Relaxed structures: AgCoO2

In AgCoO2, every Co atom was replaced by Mn or Ni. Each began in the structure of AgCoO2, and the atoms and the lattice relaxed within its symmetry.

AgMnO2 (P63/mmc), held on the lattice of AgCoO2, spin-polarized, relaxed in PBE (VASP):
{"group": "P6_3/mmc", "cell": {"a": 2.892, "c": 24.81}, "sites": [["Ag", "2a", 0, 0, 0], ["Ag", "2d", "1/3", "2/3", 0.75], ["Mn", "4f", "1/3", "2/3", 0.125], ["O", "4e", 0, 0, 0.085], ["O", "4f", "1/3", "2/3", 0.6651]]}
